Computed properties of Cs2MgZnTl2F8 (Amm2)

This crystal was derived from CsMgTlF4 (I4mm) by replacing 50% of the Mg by Zn in an ordered pattern.

How was it computed?
We optimised the atoms and lattice with plane-wave HSE06 in VASP, keeping the symmetry. For comparison we relaxed it with r2SCAN (VASP) and the machine-learned potential SevenNet-l3i5+D3(BJ).

Computing times, on virtual CPUs of a shared Intel Xeon server
Method | k-points | One run
HSE06 (VASP) | 3×3×3 | not given
r2SCAN (VASP) | 5×5×5 | not given
r2SCAN+D3(BJ) (GPAW) | 5×5×5 | 26 min on 8 CPUs
MN12-SX (VASP) | 3×3×3 | not given
HSE06+BSE (VASP) | 4×4×4 | not given
SevenNet-l3i5+D3(BJ) | n/a | 1.2 s on 1 CPU
One run is the wall time to compute the 14-atom cell from scratch, at fixed geometry with those k-points, plus any analysis of its bands, orbitals and charges, which differs between methods. Semilocal runs correct the energies, forces and stresses of HSE06 (VASP) for a coarse k-mesh, and a single run's time leaves them out. The time of a method with +BSE in its name includes its semilocal bands and screening, but not the run whose gap it borrows.

Spin-orbit coupling is left out of the properties listed below, though the crystal holds Tl. The HSE06 k-mesh is coarse, which can put its gap about 0.05 eV off.

Where are the atoms?
The crystal is orthorhombic (Amm2). Its primitive cell in POSCAR format:
Cs2MgZnTl2F8
1.0
4.1663 4.1663 0
4.1671 -4.1671 0
-2.0831 -2.0831 -7.4722
F Zn Mg Cs Tl
8 1 1 2 2
Direct
0.4697 0 0.9395
0.9684 0.5 0.9367
0.2046 0 0.4092
0.705 0.5 0.41
0.0795 0.7454 0.6687
0.5892 0.2546 0.6687
0.5892 0.7454 0.6687
0.0795 0.2546 0.6687
0.3381 0 0.6762
0.8376 0.5 0.6753
0.9975 0 0.9949
0.4986 0.5 0.9972
0.2081 0.5 0.4162
0.7084 0 0.4168

What is known of its stability?
At 0 K, SevenNet-l3i5+D3(BJ) finds no imaginary vibration in a supercell of 56 atoms.

What does the calculation predict?
Property | Method and value
Band gap (eV) | HSE06 gives 5.53, r2SCAN gives 4.79
Formation energy (eV/atom) | HSE06 gives −2.656, r2SCAN gives −2.810, SevenNet-l3i5+D3(BJ) gives −2.640
Volume per atom (Å³) | HSE06 gives 18.53, r2SCAN gives 17.89, SevenNet-l3i5+D3(BJ) gives 18.29
Bulk modulus (GPa) | SevenNet-l3i5+D3(BJ) gives 33

In HSE06 the gap is indirect. Local-orbital LDA in the program SIESTA disagrees on the volume per atom, giving 16.21 Å³. Excitons were added by the Bethe-Salpeter equation (HSE06+BSE, in VASP), on PBEsol bands moved rigidly to the gap of HSE06. A supercell's folded zone can make an indirect gap and its exciton count as direct. In tests, such excitons' binding energies lay up to 35% above those of published calculations. The ions are held still. In a polar crystal their screening weakens the real binding, at times severalfold if it is well under 1 eV. The equation's k-mesh and limited bands can put its refractive index 5% off, or 10% near the absorption edge. HSE06's gap is often 1 to 3 eV too narrow in a wide-gap crystal, and about 1 eV in a thin film, which puts the excitons too low by as much, and an index up to 15% too high. In HSE06+BSE, the lowest direct exciton's binding energy is 1.06 eV, the lowest bright exciton's energy is 4.59 eV and the mean refractive index at 589 nm is 1.80. The binding energy counts from the smallest direct gap, and that exciton is bright.